Relaxed structures: Cd2Pb3SnS6

In Cd2Pb3SnS6, every Cd atom was replaced by Zn or Hg. Each began in the structure of Cd2Pb3SnS6, and the atoms and the lattice relaxed within its symmetry.

Cd2Pb3SnS6 (P3m1), relaxed in r2SCAN (GPAW):
{"group": "P3m1", "cell": {"a": 4.073, "c": 20.021}, "sites": [["Cd", "1b", "1/3", "2/3", 0.5109], ["Cd", "1c", "2/3", "1/3", 0.6602], ["Pb", "1a", 0, 0, 0.3483], ["Pb", "1b", "1/3", "2/3", 0.9917], ["Pb", "1c", "2/3", "1/3", 0.17], ["S", "1a", 0, 0, 0.0809], ["S", "1a", 0, 0, 0.5861], ["S", "1b", "1/3", "2/3", 0.2592], ["S", "1b", "1/3", "2/3", 0.7343], ["S", "1c", "2/3", "1/3", 0.4383], ["S", "1c", "2/3", "1/3", 0.9021], ["Sn", "1a", 0, 0, 0.818]]}

Cd2Pb3SnS6 (P3m1), relaxed in MS1 (VASP):
{"group": "P3m1", "cell": {"a": 4.091, "c": 20.069}, "sites": [["Cd", "1b", "1/3", "2/3", 0.51], ["Cd", "1c", "2/3", "1/3", 0.6604], ["Pb", "1a", 0, 0, 0.3474], ["Pb", "1b", "1/3", "2/3", 0.9921], ["Pb", "1c", "2/3", "1/3", 0.1698], ["S", "1a", 0, 0, 0.0813], ["S", "1a", 0, 0, 0.586], ["S", "1b", "1/3", "2/3", 0.2589], ["S", "1b", "1/3", "2/3", 0.7352], ["S", "1c", "2/3", "1/3", 0.4372], ["S", "1c", "2/3", "1/3", 0.9031], ["Sn", "1a", 0, 0, 0.8186]]}

Cd2Pb3SnS6 (P3m1), relaxed in r2SCANh (VASP):
{"group": "P3m1", "cell": {"a": 4.072, "c": 20.03}, "sites": [["Cd", "1b", "1/3", "2/3", 0.5107], ["Cd", "1c", "2/3", "1/3", 0.6602], ["Pb", "1a", 0, 0, 0.3481], ["Pb", "1b", "1/3", "2/3", 0.9918], ["Pb", "1c", "2/3", "1/3", 0.1699], ["S", "1a", 0, 0, 0.081], ["S", "1a", 0, 0, 0.586], ["S", "1b", "1/3", "2/3", 0.2593], ["S", "1b", "1/3", "2/3", 0.7345], ["S", "1c", "2/3", "1/3", 0.438], ["S", "1c", "2/3", "1/3", 0.9022], ["Sn", "1a", 0, 0, 0.8183]]}

Cd2Pb3SnS6 (P3m1), relaxed in HSE06 (VASP):
{"group": "P3m1", "cell": {"a": 4.079, "c": 20.001}, "sites": [["Cd", "1b", "1/3", "2/3", 0.5104], ["Cd", "1c", "2/3", "1/3", 0.6603], ["Pb", "1a", 0, 0, 0.3478], ["Pb", "1b", "1/3", "2/3", 0.992], ["Pb", "1c", "2/3", "1/3", 0.1699], ["S", "1a", 0, 0, 0.0811], ["S", "1a", 0, 0, 0.586], ["S", "1b", "1/3", "2/3", 0.2592], ["S", "1b", "1/3", "2/3", 0.7347], ["S", "1c", "2/3", "1/3", 0.4376], ["S", "1c", "2/3", "1/3", 0.9026], ["Sn", "1a", 0, 0, 0.8185]]}

Cd2Pb3SnS6 (P3m1), relaxed in vdW-DF2 (SIESTA):
{"group": "P3m1", "cell": {"a": 4.244, "c": 20.786}, "sites": [["Cd", "1b", "1/3", "2/3", 0.5098], ["Cd", "1c", "2/3", "1/3", 0.6594], ["Pb", "1a", 0, 0, 0.3481], ["Pb", "1b", "1/3", "2/3", 0.9929], ["Pb", "1c", "2/3", "1/3", 0.1706], ["S", "1a", 0, 0, 0.0819], ["S", "1a", 0, 0, 0.585], ["S", "1b", "1/3", "2/3", 0.2595], ["S", "1b", "1/3", "2/3", 0.7326], ["S", "1c", "2/3", "1/3", 0.438], ["S", "1c", "2/3", "1/3", 0.9039], ["Sn", "1a", 0, 0, 0.8183]]}

Zn2Pb3SnS6 (P3m1), unstable to distortion according to a learned potential, relaxed in r2SCAN (GPAW) (doubtful: it relaxed to a cell whose proportions differ from the given one's by over 8%):
{"group": "P3m1", "cell": {"a": 3.919, "c": 22.525}, "sites": [["Pb", "1a", 0, 0, 0.3439], ["Pb", "1b", "1/3", "2/3", 0.9779], ["Pb", "1c", "2/3", "1/3", 0.1606], ["S", "1a", 0, 0, 0.0938], ["S", "1a", 0, 0, 0.6058], ["S", "1b", "1/3", "2/3", 0.2771], ["S", "1b", "1/3", "2/3", 0.7386], ["S", "1c", "2/3", "1/3", 0.4676], ["S", "1c", "2/3", "1/3", 0.911], ["Sn", "1a", 0, 0, 0.8016], ["Zn", "1b", "1/3", "2/3", 0.4917], ["Zn", "1c", "2/3", "1/3", 0.6304]]}

Zn2Pb3SnS6 (P3m1), unstable to distortion according to a learned potential, relaxed in HSE06 (VASP) (doubtful: it relaxed to a cell whose proportions differ from the given one's by over 8%):
{"group": "P3m1", "cell": {"a": 3.93, "c": 22.651}, "sites": [["Pb", "1a", 0, 0, 0.3426], ["Pb", "1b", "1/3", "2/3", 0.9777], ["Pb", "1c", "2/3", "1/3", 0.1597], ["S", "1a", 0, 0, 0.094], ["S", "1a", 0, 0, 0.6056], ["S", "1b", "1/3", "2/3", 0.2769], ["S", "1b", "1/3", "2/3", 0.7405], ["S", "1c", "2/3", "1/3", 0.4658], ["S", "1c", "2/3", "1/3", 0.9119], ["Sn", "1a", 0, 0, 0.8026], ["Zn", "1b", "1/3", "2/3", 0.4914], ["Zn", "1c", "2/3", "1/3", 0.6312]]}

Zn2Pb3SnS6 (P3m1), unstable to distortion according to a learned potential, relaxed in vdW-DF2 (SIESTA) (doubtful: this method may have relaxed the cell to another structure than the given one):
{"group": "P3m1", "cell": {"a": 4.121, "c": 21.988}, "sites": [["Pb", "1a", 0, 0, 0.3458], ["Pb", "1b", "1/3", "2/3", 0.9822], ["Pb", "1c", "2/3", "1/3", 0.1639], ["S", "1a", 0, 0, 0.0917], ["S", "1a", 0, 0, 0.6007], ["S", "1b", "1/3", "2/3", 0.2737], ["S", "1b", "1/3", "2/3", 0.7348], ["S", "1c", "2/3", "1/3", 0.462], ["S", "1c", "2/3", "1/3", 0.9099], ["Sn", "1a", 0, 0, 0.8036], ["Zn", "1b", "1/3", "2/3", 0.4955], ["Zn", "1c", "2/3", "1/3", 0.6364]]}

Hg2Pb3SnS6 (P3m1), unstable to distortion according to a learned potential, relaxed in r2SCAN (GPAW):
{"group": "P3m1", "cell": {"a": 4.108, "c": 19.939}, "sites": [["Hg", "1b", "1/3", "2/3", 0.512], ["Hg", "1c", "2/3", "1/3", 0.6624], ["Pb", "1a", 0, 0, 0.3484], ["Pb", "1b", "1/3", "2/3", 0.9925], ["Pb", "1c", "2/3", "1/3", 0.1705], ["S", "1a", 0, 0, 0.079], ["S", "1a", 0, 0, 0.5859], ["S", "1b", "1/3", "2/3", 0.2567], ["S", "1b", "1/3", "2/3", 0.7394], ["S", "1c", "2/3", "1/3", 0.4331], ["S", "1c", "2/3", "1/3", 0.9011], ["Sn", "1a", 0, 0, 0.819]]}

Hg2Pb3SnS6 (P3m1), unstable to distortion according to a learned potential, relaxed in MS1 (VASP):
{"group": "P3m1", "cell": {"a": 4.116, "c": 19.967}, "sites": [["Hg", "1b", "1/3", "2/3", 0.5137], ["Hg", "1c", "2/3", "1/3", 0.6632], ["Pb", "1a", 0, 0, 0.3496], ["Pb", "1b", "1/3", "2/3", 0.9931], ["Pb", "1c", "2/3", "1/3", 0.1714], ["S", "1a", 0, 0, 0.078], ["S", "1a", 0, 0, 0.5854], ["S", "1b", "1/3", "2/3", 0.2559], ["S", "1b", "1/3", "2/3", 0.7385], ["S", "1c", "2/3", "1/3", 0.4325], ["S", "1c", "2/3", "1/3", 0.8999], ["Sn", "1a", 0, 0, 0.8188]]}

Hg2Pb3SnS6 (P3m1), unstable to distortion according to a learned potential, relaxed in r2SCANh (VASP):
{"group": "P3m1", "cell": {"a": 4.099, "c": 19.913}, "sites": [["Hg", "1b", "1/3", "2/3", 0.5126], ["Hg", "1c", "2/3", "1/3", 0.6623], ["Pb", "1a", 0, 0, 0.3489], ["Pb", "1b", "1/3", "2/3", 0.9923], ["Pb", "1c", "2/3", "1/3", 0.1707], ["S", "1a", 0, 0, 0.079], ["S", "1a", 0, 0, 0.5858], ["S", "1b", "1/3", "2/3", 0.2572], ["S", "1b", "1/3", "2/3", 0.7382], ["S", "1c", "2/3", "1/3", 0.434], ["S", "1c", "2/3", "1/3", 0.9005], ["Sn", "1a", 0, 0, 0.8185]]}

Hg2Pb3SnS6 (P3m1), unstable to distortion according to a learned potential, relaxed in HSE06 (VASP):
{"group": "P3m1", "cell": {"a": 4.102, "c": 19.897}, "sites": [["Hg", "1b", "1/3", "2/3", 0.5113], ["Hg", "1c", "2/3", "1/3", 0.6617], ["Pb", "1a", 0, 0, 0.3482], ["Pb", "1b", "1/3", "2/3", 0.9922], ["Pb", "1c", "2/3", "1/3", 0.1703], ["S", "1a", 0, 0, 0.0799], ["S", "1a", 0, 0, 0.586], ["S", "1b", "1/3", "2/3", 0.2578], ["S", "1b", "1/3", "2/3", 0.7381], ["S", "1c", "2/3", "1/3", 0.4345], ["S", "1c", "2/3", "1/3", 0.9016], ["Sn", "1a", 0, 0, 0.8185]]}

Hg2Pb3SnS6 (P3m1), unstable to distortion according to a learned potential, relaxed in vdW-DF2 (SIESTA):
{"group": "P3m1", "cell": {"a": 4.272, "c": 20.645}, "sites": [["Hg", "1b", "1/3", "2/3", 0.5104], ["Hg", "1c", "2/3", "1/3", 0.6594], ["Pb", "1a", 0, 0, 0.3486], ["Pb", "1b", "1/3", "2/3", 0.9929], ["Pb", "1c", "2/3", "1/3", 0.1708], ["S", "1a", 0, 0, 0.0814], ["S", "1a", 0, 0, 0.5851], ["S", "1b", "1/3", "2/3", 0.2591], ["S", "1b", "1/3", "2/3", 0.7351], ["S", "1c", "2/3", "1/3", 0.4359], ["S", "1c", "2/3", "1/3", 0.9035], ["Sn", "1a", 0, 0, 0.8178]]}

Zn2Pb3SnS6 (P3m1), held on the lattice of Cd2Pb3SnS6, relaxed in PBEsol (VASP):
{"group": "P3m1", "cell": {"a": 4.037, "c": 19.78}, "sites": [["Pb", "1a", 0, 0, 0.3504], ["Pb", "1b", "1/3", "2/3", 0.9821], ["Pb", "1c", "2/3", "1/3", 0.1662], ["S", "1a", 0, 0, 0.0871], ["S", "1a", 0, 0, 0.598], ["S", "1b", "1/3", "2/3", 0.2716], ["S", "1b", "1/3", "2/3", 0.732], ["S", "1c", "2/3", "1/3", 0.46], ["S", "1c", "2/3", "1/3", 0.9027], ["Sn", "1a", 0, 0, 0.8048], ["Zn", "1b", "1/3", "2/3", 0.5023], ["Zn", "1c", "2/3", "1/3", 0.6428]]}

Zn2Pb3SnS6 (P3m1), held on the lattice of Cd2Pb3SnS6, relaxed in r2SCAN (GPAW):
{"group": "P3m1", "cell": {"a": 4.073, "c": 20.018}, "sites": [["Pb", "1a", 0, 0, 0.348], ["Pb", "1b", "1/3", "2/3", 0.9805], ["Pb", "1c", "2/3", "1/3", 0.1641], ["S", "1a", 0, 0, 0.0896], ["S", "1a", 0, 0, 0.6011], ["S", "1b", "1/3", "2/3", 0.2735], ["S", "1b", "1/3", "2/3", 0.7355], ["S", "1c", "2/3", "1/3", 0.4622], ["S", "1c", "2/3", "1/3", 0.9057], ["Sn", "1a", 0, 0, 0.8042], ["Zn", "1b", "1/3", "2/3", 0.4977], ["Zn", "1c", "2/3", "1/3", 0.638]]}

Zn2Pb3SnS6 (P3m1), held on the lattice of Cd2Pb3SnS6, relaxed in MS1 (VASP):
{"group": "P3m1", "cell": {"a": 4.091, "c": 20.065}, "sites": [["Pb", "1a", 0, 0, 0.3467], ["Pb", "1b", "1/3", "2/3", 0.9811], ["Pb", "1c", "2/3", "1/3", 0.1638], ["S", "1a", 0, 0, 0.0904], ["S", "1a", 0, 0, 0.6019], ["S", "1b", "1/3", "2/3", 0.2734], ["S", "1b", "1/3", "2/3", 0.7376], ["S", "1c", "2/3", "1/3", 0.4614], ["S", "1c", "2/3", "1/3", 0.9073], ["Sn", "1a", 0, 0, 0.8053], ["Zn", "1b", "1/3", "2/3", 0.495], ["Zn", "1c", "2/3", "1/3", 0.636]]}

Zn2Pb3SnS6 (P3m1), held on the lattice of Cd2Pb3SnS6, relaxed in HSE06 (VASP):
{"group": "P3m1", "cell": {"a": 4.078, "c": 19.998}, "sites": [["Pb", "1a", 0, 0, 0.3477], ["Pb", "1b", "1/3", "2/3", 0.9805], ["Pb", "1c", "2/3", "1/3", 0.1638], ["S", "1a", 0, 0, 0.0893], ["S", "1a", 0, 0, 0.6005], ["S", "1b", "1/3", "2/3", 0.2731], ["S", "1b", "1/3", "2/3", 0.7356], ["S", "1c", "2/3", "1/3", 0.461], ["S", "1c", "2/3", "1/3", 0.9058], ["Sn", "1a", 0, 0, 0.8042], ["Zn", "1b", "1/3", "2/3", 0.4993], ["Zn", "1c", "2/3", "1/3", 0.6392]]}

Zn2Pb3SnS6 (P3m1), held on the lattice of Cd2Pb3SnS6, relaxed in vdW-DF2 (SIESTA):
{"group": "P3m1", "cell": {"a": 4.244, "c": 20.79}, "sites": [["Pb", "1a", 0, 0, 0.3477], ["Pb", "1b", "1/3", "2/3", 0.9832], ["Pb", "1c", "2/3", "1/3", 0.1655], ["S", "1a", 0, 0, 0.0902], ["S", "1a", 0, 0, 0.5985], ["S", "1b", "1/3", "2/3", 0.2725], ["S", "1b", "1/3", "2/3", 0.7331], ["S", "1c", "2/3", "1/3", 0.4597], ["S", "1c", "2/3", "1/3", 0.9078], ["Sn", "1a", 0, 0, 0.8044], ["Zn", "1b", "1/3", "2/3", 0.498], ["Zn", "1c", "2/3", "1/3", 0.6395]]}
